Relaxed structures: Li6SbAs

Films of Li6SbAs with (10-10) faces were cut to different thicknesses. Each has the bulk's composition, and bare surfaces. Indices refer to the conventional cell of the ordered crystal (R-3m). On the cubic axes of the simpler crystal in which Sb and As aren't told apart, (10-10) is of the type {211}. The in-plane lattice was held at the bulk's, and all atoms relaxed.

Li6SbAs (R-3m), relaxed in PBEsol (VASP):
{"group": "R-3m", "cell": {"a": 4.455, "c": 21.796}, "sites": [["As", "3b", 0, 0, 0.5], ["Li", "6c", 0, 0, 0.1296], ["Li", "6c", 0, 0, 0.2533], ["Li", "6c", 0, 0, 0.3806], ["Sb", "3a", 0, 0, 0]]}

The (10-10) surface of Li6SbAs (R-3m), 3.9 Å film, relaxed in PBEsol (VASP):
24
Lattice="4.4553 0 0 0 21.7961 0 0 0 15.5829" pbc="T T F"
Li 2.228 9.434 4.876
Li 2.228 4.327 5.928
Sb 2.228 7.061 6.006
Li 2.228 13.472 6.204
Li 0 8.952 6.394
Li 0 5.931 6.691
As 2.228 10.955 6.733
Li 0 11.87 6.987
Li 2.228 16.293 7.045
Li 2.228 1.972 7.409
Li 2.228 20.184 7.627
As 0 3.633 7.791
Sb 0 14.531 7.791
Li 2.228 8.877 7.956
Li 2.228 5.294 8.173
Li 2.228 12.769 8.538
Li 0 17.191 8.596
As 2.228 18.106 8.85
Li 0 1.334 8.892
Li 0 20.11 9.189
Li 2.228 15.589 9.379
Sb 2.228 0.204 9.577
Li 2.228 2.938 9.655
Li 2.228 19.627 10.706

The (10-10) surface of Li6SbAs (R-3m), 5.2 Å film, relaxed in PBEsol (VASP):
32
Lattice="4.4553 0 0 0 21.7961 0 0 0 16.8744" pbc="T T F"
Li 2.228 15.794 6.465
Li 2.228 20.634 6.469
Li 2.228 4.599 6.598
Sb 2.228 7.306 6.562
Li 2.228 9.899 6.64
Li 2.228 1.924 6.889
Li 2.228 12.905 6.915
As 2.228 18.289 6.908
Li 0 17.137 7.398
Li 0 5.926 7.558
Li 0 0.759 7.679
Sb 0 14.422 7.721
As 0 3.381 7.826
Li 0 8.398 7.781
Li 0 11.621 7.782
Li 0 19.481 7.801
As 2.228 11.15 9.048
Li 2.228 2.909 9.092
Li 2.228 6.133 9.094
Li 2.228 16.846 9.073
Sb 2.228 0.109 9.154
Li 2.228 13.772 9.195
Li 2.228 8.605 9.317
Li 2.228 19.19 9.477
Li 0 1.626 9.959
Li 0 12.607 9.985
As 0 18.038 9.966
Li 0 4.632 10.234
Sb 0 7.225 10.312
Li 0 9.932 10.276
Li 0 15.693 10.405
Li 0 20.533 10.409

The (10-10) surface of Li6SbAs (R-3m), 6.5 Å film, relaxed in PBEsol (VASP):
40
Lattice="4.4553 0 0 0 21.7961 0 0 0 18.1658" pbc="T T F"
Li 2.228 12.712 6.096
Li 0 5.689 6.316
Li 2.228 15.48 6.261
Li 0 17.038 6.32
Li 2.228 1.732 6.392
Li 2.228 4.36 6.497
As 0 3.114 6.894
Sb 2.228 7.038 6.915
Sb 0 14.073 6.872
Li 2.228 9.577 7.017
Li 2.228 20.153 7.007
As 2.228 17.794 7.227
Li 0 1.018 8.129
Li 0 11.678 8.052
Li 0 7.579 8.297
Li 2.228 13.399 8.62
Li 2.228 2.768 8.661
Li 0 17.955 8.693
Li 2.228 16.038 8.914
Sb 2.228 0 9.083
As 2.228 10.898 9.083
Li 2.228 5.758 9.252
Li 0 3.841 9.473
Li 2.228 8.397 9.546
Li 2.228 19.028 9.505
Li 0 14.217 9.868
Li 0 20.778 10.036
Li 0 10.118 10.113
As 2.228 4.002 10.939
Li 2.228 12.219 11.149
Li 2.228 1.644 11.159
Sb 0 7.723 11.294
Sb 2.228 14.758 11.251
As 0 18.682 11.272
Li 2.228 17.437 11.669
Li 0 4.758 11.846
Li 0 16.107 11.85
Li 2.228 20.064 11.774
Li 2.228 6.316 11.905
Li 2.228 9.084 12.07
